Relaxed structures from a DFT study of P on C's site in Si2CN4 (Aea2)

They can include metastable forms and reference structures, such as a clean host or a free molecule. Learned potentials proposed many of the starting structures, and made any amorphous part.

A periodic cell (C11N48PSi24, charge -1), relaxed in r2SCAN:
84
Lattice="10.9346 0 0 5.4673 -6.963 -7.2743 5.4673 6.963 -7.2743" pbc="T T T"
C 16.401 0.006 -14.325
P 11.628 -0.104 -14.22
N 19.26 -1.242 -11.904
C 19.121 -0.045 -11.903
N 13.898 -1.16 -11.759
C 13.721 0.032 -11.839
N 18.949 1.146 -11.814
N 13.566 1.228 -11.82
Si 13.154 -4.153 -9.706
Si 7.68 -4.125 -9.691
Si 10.422 -2.819 -9.713
Si 15.883 -2.819 -9.693
Si 11.461 2.829 -9.719
Si 16.941 2.819 -9.697
Si 14.202 4.134 -9.7
Si 8.738 4.154 -9.718
N 10.814 -1.193 -9.472
C 10.936 0.006 -9.507
C 16.42 0.001 -9.453
N 11.055 1.205 -9.482
N 16.197 -1.181 -9.433
N 16.644 1.183 -9.408
N 11.639 -3.783 -8.952
N 8.909 -3.152 -8.954
N 12.973 3.16 -8.96
N 15.699 3.739 -8.957
N 10.247 3.793 -8.953
N 17.12 -3.738 -8.944
N 14.372 -3.198 -8.948
N 7.515 3.216 -8.95
Si 5.986 -4.141 -7.259
Si 11.48 -4.147 -7.277
Si 8.755 -2.795 -7.275
Si 14.209 -2.845 -7.271
Si 7.68 2.848 -7.275
Si 13.111 2.775 -7.287
Si 15.852 4.139 -7.269
Si 10.406 4.153 -7.276
C 13.555 -0.063 -7.075
C 8.275 0.039 -7.062
N 13.385 1.127 -7.074
N 11.046 -5.758 -7.018
N 5.451 -5.672 -7.011
N 13.689 -1.258 -7.02
N 8.406 -1.159 -7.02
N 8.158 1.239 -7.046
N 16.012 5.744 -7.027
N 10.819 5.77 -7.025
N 13.009 -3.85 -6.529
N 7.534 -3.743 -6.53
N 10.279 -3.154 -6.53
N 15.748 -3.049 -6.539
N 6.156 3.125 -6.537
N 11.604 3.164 -6.526
N 14.356 3.646 -6.516
N 8.882 3.842 -6.522
Si 7.683 -4.124 -4.867
Si 4.937 -2.796 -4.854
Si 6.018 2.817 -4.859
Si 14.206 4.101 -4.877
Si 13.151 -4.194 -4.85
Si 10.423 -2.822 -4.845
Si 11.467 2.817 -4.844
Si 8.745 4.181 -4.838
N 10.822 -1.202 -4.569
C 5.471 0.006 -4.551
C 10.946 -0.004 -4.601
N 11.068 1.195 -4.575
N 5.261 -1.178 -4.483
N 5.678 1.193 -4.544
N 6.167 -3.761 -4.114
N 11.633 -3.807 -4.106
N 3.431 -3.212 -4.11
N 8.9 -3.16 -4.11
N 7.527 3.2 -4.104
N 12.986 3.156 -4.1
N 4.788 3.771 -4.108
N 10.259 3.795 -4.099
N 2.932 -1.171 -2.246
N 8.308 -1.214 -2.195
C 2.773 0.024 -2.224
C 8.184 -0.016 -2.21
N 2.626 1.219 -2.163
N 8.027 1.179 -2.196

A periodic cell (C11N48PSi24, charge -1), relaxed in r2SCAN:
84
Lattice="10.9346 0 0 5.4673 -6.963 -7.2743 5.4673 6.963 -7.2743" pbc="T T T"
C 16.417 -0.027 -14.334
P 10.983 -0.073 -13.371
N 19.196 -1.281 -11.855
C 19.091 -0.079 -11.873
C 13.739 0.032 -11.871
N 13.597 1.23 -11.866
N 13.925 -1.159 -11.802
N 18.953 1.119 -11.82
Si 7.675 -4.165 -9.683
Si 13.143 -4.177 -9.713
Si 15.88 -2.858 -9.686
Si 10.418 -2.842 -9.719
Si 11.465 2.803 -9.721
Si 16.942 2.778 -9.691
Si 8.732 4.125 -9.71
Si 14.212 4.108 -9.695
N 10.81 -1.22 -9.463
C 10.944 -0.023 -9.516
N 11.079 1.175 -9.49
N 16.179 -1.221 -9.405
C 16.425 -0.043 -9.442
N 16.673 1.135 -9.415
N 11.63 -3.814 -8.956
N 8.906 -3.18 -8.96
N 14.363 -3.232 -8.951
N 12.974 3.144 -8.96
N 10.244 3.757 -8.955
N 17.112 -3.783 -8.937
N 7.517 3.176 -8.948
N 15.696 3.683 -8.949
Si 11.476 -4.175 -7.279
Si 14.194 -2.866 -7.278
Si 8.769 -2.8 -7.285
Si 7.682 2.83 -7.27
Si 13.119 2.76 -7.287
Si 10.414 4.122 -7.28
Si 15.867 4.127 -7.27
Si 6.004 -4.158 -7.24
C 13.572 -0.077 -7.077
C 8.307 0.037 -7.061
N 13.458 1.122 -7.065
N 16.179 5.716 -7.087
N 11.039 -5.789 -7.024
N 13.663 -1.278 -7.032
N 8.455 -1.158 -7.047
N 8.18 1.234 -7.015
N 10.86 5.734 -7.036
N 5.654 -5.699 -6.873
N 13.006 -3.881 -6.527
N 7.538 -3.711 -6.529
N 10.281 -3.182 -6.529
N 15.728 -3.09 -6.545
N 6.153 3.094 -6.539
N 11.604 3.123 -6.525
N 14.346 3.676 -6.526
N 8.884 3.835 -6.528
Si 7.679 -4.124 -4.875
Si 4.927 -2.819 -4.86
Si 6.019 2.8 -4.86
Si 14.191 4.077 -4.869
Si 13.143 -4.218 -4.844
Si 10.425 -2.85 -4.843
Si 11.463 2.78 -4.841
Si 8.752 4.171 -4.842
N 10.848 -1.238 -4.565
C 5.466 -0.009 -4.559
C 10.949 -0.037 -4.596
N 11.05 1.164 -4.573
N 5.231 -1.19 -4.519
N 5.698 1.173 -4.529
N 6.167 -3.767 -4.111
N 11.624 -3.846 -4.102
N 3.423 -3.233 -4.107
N 8.898 -3.167 -4.107
N 12.987 3.103 -4.099
N 7.525 3.201 -4.107
N 4.78 3.75 -4.116
N 10.26 3.767 -4.097
N 2.92 -1.208 -2.187
N 8.351 -1.233 -2.157
C 2.757 -0.014 -2.181
C 8.201 -0.039 -2.205
N 8.023 1.154 -2.216
N 2.619 1.182 -2.132

A periodic cell (C11N48PSi24, charge -1), relaxed in r2SCAN:
84
Lattice="10.9346 0 0 5.4673 -6.963 -7.2743 5.4673 6.963 -7.2743" pbc="T T T"
C 16.393 -0.002 -14.325
P 10.614 0.091 -13.612
C 13.685 0.035 -11.894
N 13.552 1.232 -11.881
N 13.834 -1.161 -11.83
N 19.179 -1.242 -11.806
C 19.043 -0.042 -11.836
N 18.842 1.146 -11.774
Si 7.669 -4.136 -9.703
Si 13.143 -4.149 -9.704
Si 10.413 -2.828 -9.716
Si 15.871 -2.8 -9.698
Si 11.454 2.815 -9.708
Si 16.918 2.838 -9.69
Si 8.721 4.15 -9.707
Si 14.194 4.136 -9.684
N 10.805 -1.204 -9.468
C 10.937 -0.007 -9.494
C 16.373 0.022 -9.461
N 11.072 1.19 -9.451
N 16.166 -1.163 -9.431
N 16.574 1.208 -9.427
N 17.118 -3.706 -8.958
N 8.904 -3.173 -8.957
N 12.964 3.163 -8.952
N 10.234 3.781 -8.952
N 11.63 -3.79 -8.95
N 14.359 -3.19 -8.949
N 7.5 3.198 -8.948
N 15.686 3.755 -8.935
Si 11.474 -4.152 -7.273
Si 6.03 -4.14 -7.281
Si 8.765 -2.788 -7.285
Si 14.202 -2.842 -7.269
Si 7.662 2.832 -7.274
Si 13.115 2.8 -7.274
Si 10.387 4.144 -7.277
Si 15.886 4.14 -7.246
N 5.856 -5.752 -7.146
N 8.467 -1.147 -7.057
C 8.305 0.045 -7.078
N 11.065 -5.769 -7.017
N 13.742 -1.233 -7.009
C 13.603 -0.036 -7.049
N 8.167 1.24 -7.041
N 13.448 1.159 -7.03
N 5.441 5.669 -6.985
N 10.787 5.764 -7.025
N 12.998 -3.841 -6.521
N 7.529 -3.676 -6.515
N 10.274 -3.165 -6.524
N 15.724 -3.141 -6.534
N 6.131 3.052 -6.532
N 11.595 3.166 -6.527
N 14.337 3.741 -6.526
N 8.863 3.83 -6.526
Si 7.673 -4.109 -4.868
Si 4.927 -2.83 -4.856
Si 14.184 4.126 -4.863
Si 13.12 -4.182 -4.835
Si 10.4 -2.807 -4.843
Si 5.996 2.791 -4.848
Si 11.45 2.827 -4.844
Si 8.721 4.177 -4.848
N 10.77 -1.182 -4.583
C 5.464 -0.015 -4.551
C 10.908 0.015 -4.604
N 11.039 1.212 -4.57
N 5.282 -1.206 -4.542
N 5.646 1.175 -4.488
N 6.154 -3.785 -4.105
N 11.614 -3.768 -4.093
N 3.417 -3.215 -4.103
N 8.885 -3.154 -4.093
N 12.976 3.147 -4.113
N 7.511 3.191 -4.103
N 4.772 3.771 -4.112
N 10.241 3.813 -4.105
N 2.911 -1.183 -2.196
N 8.319 -1.206 -2.151
C 2.748 0.012 -2.214
C 8.188 -0.009 -2.187
N 2.619 1.209 -2.203
N 8.036 1.187 -2.174

A periodic cell (C11N48PSi24, charge -3), relaxed in r2SCAN:
84
Lattice="10.9346 0 0 5.4673 -6.963 -7.2743 5.4673 6.963 -7.2743" pbc="T T T"
C 16.369 0.031 -14.312
P 11.643 -0.167 -14.132
N 19.313 -1.222 -11.953
C 19.08 -0.045 -11.968
N 18.809 1.125 -11.912
C 13.671 0.003 -11.789
N 13.521 1.204 -11.782
N 13.857 -1.189 -11.684
Si 8.743 4.306 -9.765
Si 7.807 -4.247 -9.735
Si 13.141 -4.192 -9.686
Si 15.933 -2.889 -9.675
Si 10.414 -2.802 -9.711
Si 16.972 2.81 -9.687
Si 11.424 2.866 -9.71
Si 14.2 4.094 -9.68
C 10.93 0.026 -9.495
C 16.503 -0.049 -9.459
N 16.771 1.13 -9.45
N 11.036 1.227 -9.505
N 10.828 -1.173 -9.421
N 16.244 -1.229 -9.419
N 17.176 -3.842 -8.958
N 11.644 -3.752 -8.936
N 14.399 -3.249 -8.942
N 8.904 -3.112 -8.939
N 12.948 3.159 -8.941
N 7.502 3.325 -8.935
N 15.67 3.627 -8.936
N 10.22 3.804 -8.927
Si 6.001 -4.186 -7.254
Si 11.465 -4.115 -7.273
Si 14.235 -2.859 -7.271
Si 8.734 -2.782 -7.27
Si 13.082 2.778 -7.267
Si 7.66 2.863 -7.274
Si 15.868 4.063 -7.252
Si 10.366 4.173 -7.265
N 13.732 -1.25 -7.093
C 13.545 -0.062 -7.094
C 8.288 0.055 -7.076
N 13.314 1.12 -7.059
N 8.228 1.258 -7.146
N 16.065 5.68 -7.142
N 5.484 -5.729 -7.014
N 11.032 -5.733 -7.015
N 8.385 -1.145 -6.97
N 10.785 5.795 -6.983
N 7.542 -3.764 -6.512
N 12.995 -3.818 -6.528
N 10.267 -3.127 -6.512
N 15.758 -3.083 -6.528
N 6.132 3.027 -6.491
N 11.579 3.192 -6.516
N 14.344 3.64 -6.51
N 8.853 3.848 -6.485
Si 13.139 -4.185 -4.851
Si 14.219 4.106 -4.867
Si 7.653 -4.129 -4.843
Si 10.408 -2.814 -4.825
Si 4.916 -2.694 -4.819
Si 5.919 2.632 -4.774
Si 11.471 2.841 -4.833
Si 8.691 4.139 -4.793
C 10.95 0.006 -4.584
N 11.114 1.199 -4.588
N 10.773 -1.187 -4.54
N 5.15 -1.128 -4.417
N 5.431 1.159 -4.3
N 11.621 -3.796 -4.098
N 6.157 -3.721 -4.097
N 3.43 -3.296 -4.106
N 8.897 -3.189 -4.09
N 7.497 3.111 -4.086
N 12.955 3.237 -4.103
N 10.23 3.767 -4.083
N 4.807 3.853 -4.116
C 4.818 0.048 -3.954
C 3.552 0.103 -2.877
N 3.116 1.291 -2.547
N 3.059 -1.028 -2.411
N 8.364 -1.24 -2.169
C 8.18 -0.05 -2.162
N 7.98 1.138 -2.105

A periodic cell (C11N48PSi24, charge +1), relaxed in HSE06:
84
Lattice="10.9346 0 0 5.4673 -6.963 -7.2743 5.4673 6.963 -7.2743" pbc="T T T"
C 16.363 0.031 -14.27
P 10.448 -0.226 -13.778
N 20.178 -0.667 -12.639
C 19.525 0.339 -12.218
N 18.944 1.28 -11.857
N 13.799 -1.206 -11.827
C 13.647 -0.016 -11.816
N 13.481 1.172 -11.752
Si 13.11 -4.185 -9.668
Si 7.656 -4.109 -9.68
Si 15.858 -2.882 -9.659
Si 10.388 -2.799 -9.658
Si 16.938 2.749 -9.725
Si 11.403 2.847 -9.693
Si 14.187 4.114 -9.685
Si 8.684 4.191 -9.664
N 16.73 1.078 -9.613
N 10.709 -1.158 -9.456
C 16.48 -0.09 -9.513
C 10.869 0.033 -9.45
N 16.256 -1.262 -9.385
N 11.011 1.222 -9.416
N 12.918 3.207 -8.954
N 15.654 3.572 -8.953
N 17.056 -3.892 -8.906
N 11.602 -3.766 -8.923
N 8.865 -3.159 -8.918
N 14.341 -3.233 -8.927
N 7.49 3.172 -8.937
N 10.205 3.831 -8.932
Si 14.186 -2.793 -7.276
Si 7.703 2.746 -7.271
Si 13.084 2.807 -7.302
Si 15.927 3.943 -7.311
Si 10.365 4.183 -7.255
Si 5.915 -4.218 -7.2
Si 11.425 -4.118 -7.247
Si 8.661 -2.855 -7.233
N 5.559 5.518 -7.172
N 13.772 -1.177 -7.056
C 13.613 0.007 -7.075
N 8.202 1.142 -7.089
N 11.082 -5.747 -6.965
C 8.202 -0.056 -7.036
N 13.446 1.192 -7.045
N 10.724 5.808 -6.965
N 8.208 -1.254 -6.937
N 5.315 -5.735 -6.68
N 7.474 -3.894 -6.51
N 12.949 -3.736 -6.514
N 10.201 -3.153 -6.507
N 15.7 -3.104 -6.523
N 6.159 2.96 -6.509
N 11.612 3.232 -6.519
N 14.372 3.707 -6.547
N 8.864 3.773 -6.501
Si 14.306 4.035 -4.912
Si 7.633 -4.176 -4.816
Si 13.08 -3.977 -4.842
Si 4.92 -2.787 -4.843
Si 10.34 -2.749 -4.841
Si 6.026 2.754 -4.81
Si 11.477 2.876 -4.848
Si 8.717 4.133 -4.823
N 10.691 -1.105 -4.607
C 10.99 0.057 -4.605
N 11.304 1.219 -4.561
N 5.317 -1.178 -4.546
C 5.442 0.008 -4.5
N 5.561 1.198 -4.389
N 6.108 -3.786 -4.094
N 11.582 -3.707 -4.093
N 8.839 -3.157 -4.097
N 3.398 -3.118 -4.077
N 7.52 3.144 -4.071
N 12.968 3.424 -4.072
N 4.814 3.806 -4.087
N 10.23 3.758 -4.072
N 2.644 1.235 -2.36
C 2.727 0.041 -2.264
N 8.507 -1.202 -2.061
N 2.824 -1.148 -2.144
C 8.229 -0.034 -2.133
N 7.963 1.136 -2.134

A periodic cell (C11N48PSi24, charge -1), relaxed in HSE06:
84
Lattice="10.9346 0 0 5.4673 -6.963 -7.2743 5.4673 6.963 -7.2743" pbc="T T T"
C 16.404 -0.001 -14.329
N 19.269 -1.211 -11.868
C 13.677 0.024 -11.891
C 19.132 -0.021 -11.893
N 13.54 1.214 -11.871
N 13.844 -1.163 -11.843
N 18.962 1.166 -11.848
Si 13.145 -4.155 -9.707
Si 7.681 -4.126 -9.698
Si 10.416 -2.821 -9.712
Si 15.883 -2.826 -9.694
Si 11.457 2.821 -9.712
Si 16.925 2.826 -9.694
Si 14.193 4.127 -9.696
Si 8.73 4.156 -9.705
N 10.804 -1.191 -9.48
C 10.938 0 -9.508
C 16.406 0 -9.466
N 11.072 1.19 -9.476
N 16.21 -1.183 -9.443
N 16.601 1.182 -9.437
N 12.967 3.159 -8.951
N 11.637 -3.779 -8.948
N 17.115 -3.759 -8.946
N 8.906 -3.158 -8.95
N 14.37 -3.208 -8.948
N 7.502 3.21 -8.949
N 10.238 3.779 -8.947
N 15.693 3.758 -8.945
Si 6.001 -4.149 -7.25
Si 11.477 -4.147 -7.274
Si 8.757 -2.792 -7.274
Si 14.204 -2.834 -7.274
Si 7.671 2.835 -7.276
Si 13.116 2.792 -7.276
Si 10.396 4.145 -7.274
Si 15.872 4.145 -7.249
C 8.283 0.037 -7.07
C 13.589 -0.037 -7.07
N 8.143 1.226 -7.058
N 11.083 -5.774 -7.027
N 13.732 -1.226 -7.047
N 8.44 -1.15 -7.032
N 13.429 1.148 -7.044
N 10.79 5.773 -7.033
N 5.661 -5.699 -6.821
N 5.273 5.696 -6.82
N 12.997 -3.821 -6.525
N 7.527 -3.706 -6.523
N 10.27 -3.172 -6.524
N 15.731 -3.091 -6.54
N 6.146 3.09 -6.537
N 11.604 3.171 -6.522
N 14.347 3.703 -6.52
N 8.876 3.82 -6.521
Si 7.669 -4.128 -4.871
Si 4.937 -2.81 -4.858
Si 6.003 2.806 -4.856
Si 14.206 4.131 -4.869
Si 13.148 -4.169 -4.847
Si 10.412 -2.822 -4.843
Si 11.463 2.819 -4.841
Si 8.728 4.173 -4.843
N 10.785 -1.19 -4.592
C 5.47 -0.002 -4.57
C 10.937 -0.001 -4.607
N 11.088 1.188 -4.585
N 5.279 -1.184 -4.543
N 5.661 1.18 -4.535
N 6.166 -3.755 -4.099
N 11.632 -3.79 -4.1
N 3.427 -3.194 -4.1
N 8.897 -3.179 -4.1
N 7.512 3.195 -4.102
N 12.978 3.182 -4.101
N 4.774 3.754 -4.099
N 10.243 3.79 -4.1
N 2.932 -1.167 -2.198
N 8.289 -1.214 -2.196
C 2.78 0.023 -2.222
C 8.162 -0.022 -2.22
N 2.655 1.215 -2.204
N 8.011 1.167 -2.202
P 10.947 -0.004 -0.464

A periodic cell (C11N48PSi24, charge -2, net moment 1 μB), relaxed in HSE06:
84
Lattice="10.9346 0 0 5.4673 -6.963 -7.2743 5.4673 6.963 -7.2743" pbc="T T T"
C 16.415 0.021 -14.334
P 20.878 0.116 -13.92
C 19.678 0.065 -12.38
N 19.207 1.195 -11.953
N 13.906 -1.147 -11.855
N 19.348 -1.112 -11.939
C 13.679 0.03 -11.892
N 13.477 1.21 -11.859
Si 7.669 -4.102 -9.701
Si 13.146 -4.125 -9.711
Si 10.404 -2.794 -9.713
Si 15.894 -2.825 -9.696
Si 16.948 2.821 -9.71
Si 11.46 2.856 -9.719
Si 14.224 4.144 -9.707
Si 8.723 4.181 -9.707
N 10.787 -1.16 -9.453
N 16.237 -1.182 -9.475
C 10.932 0.03 -9.5
C 16.422 0.003 -9.475
N 11.095 1.218 -9.482
N 16.582 1.19 -9.407
N 11.638 -3.749 -8.955
N 14.378 -3.189 -8.952
N 7.52 3.202 -8.952
N 12.974 3.203 -8.962
N 10.24 3.807 -8.95
N 15.728 3.79 -8.957
N 17.097 -3.776 -8.923
N 8.901 -3.156 -8.939
Si 11.494 -4.119 -7.279
Si 8.742 -2.804 -7.264
Si 14.196 -2.792 -7.28
Si 7.674 2.841 -7.279
Si 13.121 2.824 -7.286
Si 10.402 4.167 -7.276
Si 5.935 -4.137 -7.213
Si 15.868 4.181 -7.245
N 11.099 -5.754 -7.054
N 13.663 -1.198 -7.122
C 8.261 0.028 -7.053
C 13.547 -0.008 -7.117
N 13.401 1.176 -7.069
N 8.405 -1.161 -6.999
N 8.13 1.219 -7.049
N 10.78 5.797 -7.033
N 5.276 5.716 -6.808
N 5.439 -5.601 -6.727
N 12.997 -3.77 -6.537
N 7.509 -3.738 -6.529
N 10.263 -3.173 -6.522
N 15.74 -2.949 -6.545
N 6.159 3.131 -6.544
N 11.61 3.195 -6.527
N 14.361 3.681 -6.527
N 8.888 3.819 -6.524
Si 13.235 -4.235 -4.867
Si 7.657 -4.119 -4.868
Si 6.003 2.857 -4.862
Si 14.219 4.252 -4.891
Si 10.45 -2.844 -4.841
Si 4.924 -2.745 -4.847
Si 11.498 2.837 -4.845
Si 8.747 4.176 -4.849
N 10.808 -1.195 -4.592
C 10.98 -0.007 -4.623
N 5.687 1.219 -4.575
N 11.151 1.182 -4.613
N 5.289 -1.137 -4.451
C 5.485 0.041 -4.546
N 11.67 -3.825 -4.119
N 6.162 -3.709 -4.103
N 8.917 -3.194 -4.109
N 3.416 -3.114 -4.103
N 7.515 3.233 -4.104
N 12.992 3.241 -4.099
N 4.78 3.776 -4.092
N 10.247 3.766 -4.098
N 8.355 -1.181 -2.241
C 2.736 0.033 -2.183
C 8.198 0.007 -2.247
N 2.603 1.223 -2.209
N 8.015 1.193 -2.247
N 2.888 -1.157 -2.123

A periodic cell (C11N48PSi24, charge -3), relaxed in HSE06:
84
Lattice="10.9346 0 0 5.4673 -6.963 -7.2743 5.4673 6.963 -7.2743" pbc="T T T"
C 16.371 0.05 -14.303
P 20.685 0.062 -14.296
C 19.559 0.022 -12.657
N 19.361 -1.144 -12.107
N 19.143 1.143 -12.143
C 13.662 -0.014 -11.858
N 13.806 -1.208 -11.836
N 13.534 1.181 -11.815
Si 7.682 -4.11 -9.709
Si 10.431 -2.818 -9.701
Si 15.89 -2.84 -9.688
Si 16.969 2.784 -9.723
Si 11.463 2.855 -9.707
Si 8.724 4.147 -9.714
Si 13.205 -4.298 -9.599
Si 14.232 4.252 -9.635
N 16.291 -1.214 -9.492
C 10.916 0.022 -9.491
C 16.504 -0.038 -9.5
N 11.052 1.215 -9.499
N 10.79 -1.171 -9.42
N 16.709 1.138 -9.441
N 11.641 -3.792 -8.95
N 14.368 -3.131 -8.957
N 12.964 3.221 -8.963
N 15.73 3.665 -8.962
N 17.118 -3.775 -8.939
N 8.916 -3.181 -8.933
N 7.533 3.177 -8.941
N 10.237 3.811 -8.938
Si 5.905 -4.206 -7.252
Si 11.49 -4.103 -7.273
Si 8.706 -2.859 -7.256
Si 14.233 -2.778 -7.281
Si 7.68 2.811 -7.265
Si 13.097 2.806 -7.304
Si 15.857 4.112 -7.277
Si 10.383 4.187 -7.262
N 13.156 1.124 -7.177
C 8.21 -0.024 -7.051
C 13.537 -0.007 -7.115
N 8.118 1.173 -7.054
N 11.101 -5.733 -6.974
N 16.159 -5.644 -7.012
N 8.306 -1.22 -7.001
N 13.885 -1.144 -7.012
N 16.06 5.693 -6.963
N 10.674 5.835 -7.034
N 7.498 -3.85 -6.521
N 12.973 -3.676 -6.536
N 10.236 -3.173 -6.51
N 15.764 -3.006 -6.53
N 6.185 3.135 -6.51
N 11.618 3.255 -6.516
N 14.401 3.519 -6.514
N 8.889 3.78 -6.498
Si 13.222 -4.257 -4.912
Si 14.244 4.212 -4.93
Si 7.688 -4.136 -4.828
Si 4.937 -2.793 -4.842
Si 10.438 -2.835 -4.827
Si 6.024 2.812 -4.827
Si 11.5 2.856 -4.846
Si 8.714 4.107 -4.806
N 10.843 -1.187 -4.606
C 10.992 0.005 -4.635
N 5.615 1.18 -4.601
N 11.157 1.196 -4.636
C 5.458 -0.002 -4.535
N 5.276 -1.183 -4.424
N 6.166 -3.762 -4.104
N 11.672 -3.835 -4.128
N 3.432 -3.198 -4.098
N 8.903 -3.135 -4.082
N 13 3.242 -4.1
N 4.803 3.779 -4.089
N 10.248 3.767 -4.091
N 7.547 3.092 -4.045
N 2.863 -1.182 -2.194
C 2.728 0.011 -2.227
N 2.606 1.204 -2.229
N 8.493 -1.143 -1.959
N 8.118 1.15 -1.846
C 8.623 0.027 -1.409

A periodic cell (C11N48PSi24, net moment 1 μB), relaxed in HSE06:
84
Lattice="10.9346 0 0 5.4673 -6.963 -7.2743 5.4673 6.963 -7.2743" pbc="T T T"
C 16.405 0 -14.33
N 13.834 -1.162 -11.852
N 19.284 -1.213 -11.901
C 13.675 0.026 -11.906
C 19.136 -0.023 -11.906
N 13.527 1.215 -11.907
N 18.975 1.164 -11.857
Si 7.682 -4.126 -9.702
Si 13.15 -4.149 -9.708
Si 10.423 -2.818 -9.719
Si 15.87 -2.809 -9.711
Si 11.451 2.819 -9.719
Si 16.938 2.81 -9.71
Si 14.192 4.128 -9.7
Si 8.724 4.151 -9.707
N 10.808 -1.191 -9.484
C 10.938 0.001 -9.507
C 16.405 0.001 -9.466
N 11.067 1.192 -9.478
N 16.207 -1.18 -9.443
N 16.601 1.182 -9.435
N 11.638 -3.785 -8.957
N 17.109 -3.741 -8.955
N 8.911 -3.167 -8.958
N 12.962 3.169 -8.959
N 15.7 3.743 -8.954
N 10.236 3.786 -8.957
N 14.371 -3.198 -8.949
N 7.502 3.201 -8.949
Si 11.479 -4.152 -7.282
Si 6.016 -4.037 -7.269
Si 8.773 -2.788 -7.284
Si 14.189 -2.819 -7.279
Si 7.687 2.82 -7.281
Si 13.101 2.79 -7.285
Si 15.858 4.036 -7.267
Si 10.394 4.152 -7.281
C 8.291 0.03 -7.071
C 13.586 -0.029 -7.07
N 8.161 1.22 -7.057
N 11.078 -5.773 -7.028
N 8.434 -1.158 -7.034
N 13.719 -1.219 -7.043
N 13.438 1.158 -7.046
N 10.796 5.773 -7.034
N 5.642 -5.638 -6.864
N 5.302 5.634 -6.861
N 13.001 -3.825 -6.533
N 7.532 -3.703 -6.527
N 10.276 -3.171 -6.528
N 15.721 -3.076 -6.534
N 6.154 3.072 -6.534
N 11.598 3.171 -6.528
N 14.342 3.702 -6.525
N 8.873 3.826 -6.53
Si 13.147 -4.171 -4.854
Si 7.675 -4.119 -4.866
Si 14.2 4.121 -4.864
Si 8.728 4.174 -4.852
Si 4.928 -2.798 -4.845
Si 10.417 -2.818 -4.849
Si 6.012 2.796 -4.844
Si 11.457 2.817 -4.849
N 10.797 -1.191 -4.582
C 10.938 0 -4.607
N 11.078 1.191 -4.574
N 5.275 -1.181 -4.521
C 5.471 -0.001 -4.549
N 5.667 1.18 -4.511
N 6.159 -3.764 -4.114
N 11.631 -3.795 -4.109
N 3.421 -3.192 -4.102
N 8.898 -3.17 -4.102
N 7.519 3.195 -4.104
N 12.975 3.173 -4.103
N 4.782 3.763 -4.114
N 10.244 3.796 -4.11
N 2.887 -1.176 -2.187
N 8.358 -1.2 -2.159
C 2.746 0.015 -2.21
C 8.196 -0.012 -2.209
N 2.584 1.203 -2.167
N 8.052 1.178 -2.194
P 10.937 -0.002 -0.319

A periodic cell (C11N48PSi24, charge -1), relaxed in DD-RSH-CAM:
84
Lattice="10.9346 0 0 5.4673 -6.963 -7.2743 5.4673 6.963 -7.2743" pbc="T T T"
C 16.404 -0.001 -14.348
N 13.872 -1.154 -11.871
N 19.294 -1.2 -11.893
C 13.678 0.022 -11.913
C 19.131 -0.021 -11.914
N 13.514 1.201 -11.897
N 18.935 1.155 -11.876
Si 13.145 -4.155 -9.693
Si 7.679 -4.128 -9.686
Si 10.416 -2.821 -9.698
Si 15.883 -2.824 -9.681
Si 11.457 2.82 -9.697
Si 16.926 2.824 -9.681
Si 14.195 4.128 -9.685
Si 8.729 4.156 -9.693
N 10.775 -1.18 -9.502
N 16.185 -1.171 -9.467
C 10.938 0 -9.524
C 16.406 0 -9.485
N 11.1 1.18 -9.498
N 16.627 1.171 -9.461
N 11.646 -3.759 -8.927
N 17.125 -3.732 -8.925
N 8.916 -3.184 -8.93
N 14.379 -3.226 -8.93
N 7.495 3.228 -8.929
N 12.957 3.185 -8.93
N 15.683 3.73 -8.925
N 10.227 3.758 -8.927
Si 11.477 -4.147 -7.261
Si 8.759 -2.793 -7.262
Si 14.204 -2.831 -7.264
Si 7.67 2.831 -7.264
Si 13.114 2.793 -7.263
Si 10.397 4.145 -7.261
Si 6.004 -4.14 -7.237
Si 15.869 4.137 -7.237
N 11.112 -5.785 -7.051
N 13.765 -1.21 -7.071
N 8.464 -1.143 -7.058
C 8.279 0.032 -7.089
C 13.594 -0.033 -7.09
N 13.405 1.142 -7.07
N 8.11 1.21 -7.082
N 10.762 5.784 -7.057
N 5.684 -5.699 -6.853
N 5.249 5.696 -6.853
N 12.986 -3.793 -6.504
N 7.519 -3.683 -6.501
N 10.259 -3.195 -6.502
N 15.717 -3.114 -6.516
N 6.157 3.111 -6.514
N 11.614 3.194 -6.5
N 14.355 3.679 -6.499
N 8.888 3.793 -6.503
Si 7.668 -4.129 -4.858
Si 14.206 4.13 -4.857
Si 13.146 -4.169 -4.834
Si 4.936 -2.809 -4.842
Si 10.411 -2.821 -4.829
Si 6.004 2.807 -4.84
Si 11.463 2.82 -4.827
Si 8.728 4.17 -4.833
N 5.254 -1.171 -4.567
N 10.758 -1.179 -4.617
C 5.47 -0.001 -4.59
C 10.938 -0.001 -4.626
N 5.687 1.17 -4.561
N 11.117 1.178 -4.61
N 11.641 -3.769 -4.078
N 6.174 -3.738 -4.078
N 3.436 -3.215 -4.08
N 8.905 -3.202 -4.08
N 7.504 3.216 -4.08
N 12.968 3.204 -4.081
N 4.766 3.737 -4.079
N 10.232 3.768 -4.079
N 2.954 -1.158 -2.219
N 8.322 -1.201 -2.219
C 2.774 0.021 -2.238
C 8.168 -0.02 -2.237
N 2.623 1.202 -2.226
N 7.989 1.16 -2.222
P 10.948 -0.004 -0.464
